Relaxed structures: FeIr2

One point defect at a time was put into FeIr2: Ir vacancy (next to 6 Fe and 6 Ir); H interstitial. The perfect cell has 24 atoms. Its lattice was held, and the atoms relaxed.

A neutral Ir vacancy (next to 6 Fe and 6 Ir) in FeIr2 (P21/m), 24-atom cell, spin-polarized, relaxed in PBEsol:
23
Lattice="1.8512 -5.6352 3.776 1.8512 -5.6352 -3.776 5.5404 5.6308 0" pbc="T T T"
Ir 3.708 -4.752 -2.872
Ir 5.55 -2.822 -2.834
Fe 7.417 -0.936 -2.845
Ir 3.707 -6.555 -0.944
Fe 1.831 -4.688 -0.944
Fe 5.533 -4.692 -0.944
Ir 3.68 -2.844 -0.944
Ir 7.389 -2.811 -0.944
Ir 5.504 -0.923 -0.944
Fe 3.707 0.942 -0.944
Ir 5.569 2.855 -0.944
Ir 7.4 -4.723 0.943
Ir 1.844 -2.819 0.922
Ir 5.55 -2.822 0.946
Fe 3.667 -0.955 0.912
Ir 5.549 0.912 0.945
Ir 3.695 -8.454 0.966
Fe 5.518 -6.59 0.976
Ir 3.708 -4.752 0.984
Fe 7.417 -0.936 0.957
Fe 1.865 -4.655 2.832
Ir 3.708 -2.824 2.832
Ir 5.554 -0.914 2.832

A neutral H interstitial in FeIr2 (P21/m), 24-atom cell, spin-polarized, relaxed in PBEsol:
25
Lattice="1.8512 -5.6352 3.776 1.8512 -5.6352 -3.776 5.5404 5.6308 0" pbc="T T T"
Ir 3.634 -4.724 -2.832
Ir 5.471 -2.835 -2.832
Fe 7.325 -0.936 -2.832
Ir 5.462 -0.918 -0.989
Fe 3.614 0.939 -0.952
Ir 3.617 -6.55 -0.944
Fe 1.785 -4.695 -0.95
Fe 5.465 -4.696 -0.936
Ir 3.617 -2.814 -0.948
Ir 7.322 -2.814 -0.948
Ir 1.766 -0.915 -0.944
Ir 5.471 2.822 -0.94
Ir 3.627 -8.463 0.944
Fe 5.463 -6.574 0.944
Ir 3.622 -4.725 0.944
Ir 7.335 -4.718 0.944
Ir 5.476 -2.871 0.944
Ir 1.783 -2.824 0.944
Fe 3.569 -0.941 0.944
H 5.475 -0.926 0.944
Fe 7.37 -0.943 0.944
Ir 5.475 0.939 0.944
Fe 1.785 -4.695 2.838
Ir 3.617 -2.814 2.836
Ir 5.462 -0.918 2.877
